Computed properties of Sc3Ag2Zn (P4/mmm)

This crystal was derived from Sc3Pd2Zn (P4/mmm) by replacing Pd by Ni, then replacing Ni by Ag.

Structure relaxed by PBEsol in our DFT code. Relaxed separately: the hybrid HSE06 (our DFT code), the machine-learned potential MACE-MPA-0 and r2SCAN (our DFT code).

Computing times, on virtual CPUs of a shared AMD EPYC server
Method | k-points | One run
PBEsol (our DFT code) | 13×13×4 | 37 s on 1 CPU
r2SCAN (our DFT code) | 13×13×4 | 25 s on 1 CPU
MS-PBEl (VASP) | 13×13×4 | not given
HSE06 (our DFT code) | 11×11×3 | 29 s on 6 CPUs
MACE-MPA-0 | n/a | under 1 s on 1 CPU
One run is the wall time to compute the 6-atom cell from scratch, at fixed geometry with those k-points, plus any analysis of its bands, orbitals and charges, which differs between methods.

HSE06 tends to make a metal's bands too wide and its moments too large, so a GGA is often nearer to measurement. The density of states is a broadened average over interpolated bands, and can be 20% or more from the value at the Fermi level itself.

Property | PBEsol | HSE06 | MACE-MPA-0 | r2SCAN
Formation energy (eV/atom) | −0.333 | −0.330 | −0.317 | −0.332
Volume per atom (Å³) | 18.88 | 19.76 | 19.88 | 19.44
Bulk modulus (GPa) | 89 | 82 | 68 | 86
Density of states at E_F (states/eV per atom) | 0.88 | 0.52 | n/a | 0.73
Shear modulus (GPa) | 38 | 41 | 34 | 40
Debye temperature from elasticity (K) | 312 | 324 | 298 | 320
Highest phonon at Γ (cm⁻¹) | 209 | 200 | 175 | 209

It has no band gap in PBEsol, and the states at the Fermi level are mainly Sc d. It has none in HSE06 either.

At 0 K, PBEsol finds no imaginary vibration at the zone centre.

{"space_group": "P4/mmm (No. 123)", "abc_angstrom": [3.35, 3.35, 10.096], "angles": [90, 90, 90], "sites": [["Sc", "1a", 0, 0, 0], ["Sc", "2g", 0, 0, 0.3405], ["Zn", "1d", 0.5, 0.5, 0.5], ["Ag", "2h", 0.5, 0.5, 0.1722]]}